Computed properties of ScRuCuSn (F-43m)

ScRuCuSn was built from ScCoCuSn (F-43m) by replacing Co by Ru.

r2SCAN: meta-GGA DFT (VASP), gave the structure
HSE06: hybrid DFT (VASP), at the r2SCAN geometry
PBEsol: plane-wave DFT (GPAW), relaxed for itself
RPA@r2SCAN: random-phase approximation (VASP), at the r2SCAN geometry

Computing times, on virtual CPUs of a shared Intel Xeon server
Method | k-points | One run
r2SCAN (VASP) | 11×11×11 | not given
PBEsol (GPAW) | 11×11×11 | 2.1 min on 2 CPUs
TASK (VASP) | 11×11×11 | not given
LAK (VASP) | 11×11×11 | not given
HSE12s (VASP) | 10×10×10 | not given
HSE06 (VASP) | 10×10×10 | not given
RPA@r2SCAN (VASP) | n/a | not given
PBEsol+DMFT (w2dynamics) | 16×16×16 | not given
One run is the wall time to compute the 4-atom cell from scratch, at fixed geometry with those k-points, plus any analysis of its bands, orbitals and charges, which differs between methods. HSE06 (VASP) takes its exact exchange from every second k-point along each axis. The RPA's time for a cell covers about twenty starts of its program, on the primitive cell and several k-meshes, which count as one run. DMFT's k-points and times are for primitive cells, which can have fewer atoms, and one run covers its bands and all the iterations of its loop.

The RPA's numerical error is about 5 meV per atom in a crystal with a clear gap and 15 in one without, or at times three times that, so it doesn't resolve smaller differences. HSE06 tends to make a metal's bands too wide and its moments too large, so a GGA is often nearer to measurement. The density of states is a broadened average over interpolated bands, and can be 20% or more from the value at the Fermi level itself.

The crystal is cubic (F-43m). Its primitive cell in JSON:
{"lattice_angstrom": [[0.0, 3.198, 3.198], [3.198, 0.0, 3.198], [3.198, 3.198, 0.0]], "species": ["Sc", "Ru", "Cu", "Sn"], "fractional": [[0.0, 0.0, 0.0], [0.75, 0.75, 0.75], [0.25, 0.25, 0.25], [0.5, 0.5, 0.5]]}

Property | Method and value
Formation energy (eV/atom) | r2SCAN gives −0.353, PBEsol gives −0.365, RPA@r2SCAN gives −0.378
Volume per atom (Å³) | r2SCAN gives 16.35, PBEsol gives 15.99
Bulk modulus (GPa) | r2SCAN gives 145, PBEsol gives 148
Density of states at E_F (states/eV per atom) | r2SCAN gives 0.65, HSE06 gives 0.52, PBEsol gives 0.68
Shear modulus (GPa) | r2SCAN gives 41, PBEsol gives 39
Debye temperature from elasticity (K) | r2SCAN gives 294, PBEsol gives 286
Highest phonon at Γ (cm⁻¹) | PBEsol gives 238

It has no band gap in r2SCAN, and the states at the Fermi level are mainly Ru d and Sc d. It has none in HSE12s or HSE06 either. Dynamical mean-field theory (PBEsol+DMFT in w2dynamics; U = 4.7 eV and J = 0.62 eV on Ru d) describes the paramagnet at 600 K. Such results depend on U and J. The paramagnet is a Fermi liquid. It has a mass enhancement of 1.1 and no large unscreened d moment.

At 0 K, PBEsol finds no imaginary vibration at the zone centre.